Crystal record: Tl2TiFCl4 (P4/mmm)

The starting structure is a calculated one, made by putting other elements into a structure from the Materials Project or the Crystallography Open Database and relaxing it with the learned potential PET-OMat.

HSE06: hybrid DFT (VASP), gave the structure
r2SCAN: meta-GGA DFT (VASP), relaxed for itself
SevenNet-l3i5: machine-learned potential, relaxed for itself

Computing times, on virtual CPUs of a shared AMD EPYC server
Method | k-points | One run
HSE06 (VASP) | 2×2×3 | not given
r2SCAN (VASP) | 6×6×10 | not given
SevenNet-l3i5 | n/a | under 1 s on 1 CPU
PBEsol+DMFT (w2dynamics) | 10×4×4 | 14 min on 8 CPUs
One run is the wall time to compute the 8-atom cell from scratch, at fixed geometry with those k-points, plus any analysis of its bands, orbitals and charges, which differs between methods. Semilocal runs correct the energies, forces and stresses of HSE06 (VASP) for a coarse k-mesh, and a single run's time leaves them out. DMFT's k-points and times are for primitive cells, which can have fewer atoms, and one run covers its bands and all the iterations of its loop.

Spin-orbit coupling is left out of the properties listed below, though the crystal holds Tl. The HSE06 k-mesh is coarse, which can put its gap about 0.1 eV off. Bulk Tl2TiFCl4 was computed with parallel spins. At its relaxed geometry under PBEsol, one antiparallel start ends about 45 meV per magnetic atom higher, and no other order was tried.

The crystal is tetragonal (P4/mmm). Its primitive cell in POSCAR format:
Tl2TiFCl4
1.0
7.5842 0 0
0 7.5842 0
0 0 3.9657
F Cl Ti Tl
1 4 1 2
Direct
0 0 0.5
0.2264 0.2264 0
0.7736 0.7736 0
0.7736 0.2264 0
0.2264 0.7736 0
0 0 0
0 0.5 0.5
0.5 0 0.5

At 0 K, SevenNet-l3i5 finds no imaginary vibration in a supercell of 16 atoms.

Band gap (eV): HSE06 gives 2.31, r2SCAN gives 0.46
Formation energy (eV/atom): HSE06 gives −1.812, r2SCAN gives −1.880, SevenNet-l3i5 gives −1.669
Spin moment per atom (μB): HSE06 gives 0.12, r2SCAN gives 0.12
Volume per atom (Å³): HSE06 gives 28.51, r2SCAN gives 27.52, SevenNet-l3i5 gives 28.75
Bulk modulus (GPa): SevenNet-l3i5 gives 18

In HSE06 the valence edge is mainly Ti d and Cl p; the conduction edge is mainly Ti d. Dynamical mean-field theory (PBEsol+DMFT in w2dynamics; U = 4.6 eV and J = 0.57 eV on Ti d; a static U of 4 eV on Cl p and 12 eV on F p) describes the paramagnet at 600 K. Such results depend on U and J, and a gap is typically 0.6 eV off. The paramagnet is an insulator, whose states are 87% Ti d just below the gap and 94% just above. It has a gap of about 1.0 eV and unscreened d moments of up to 1.0 μB.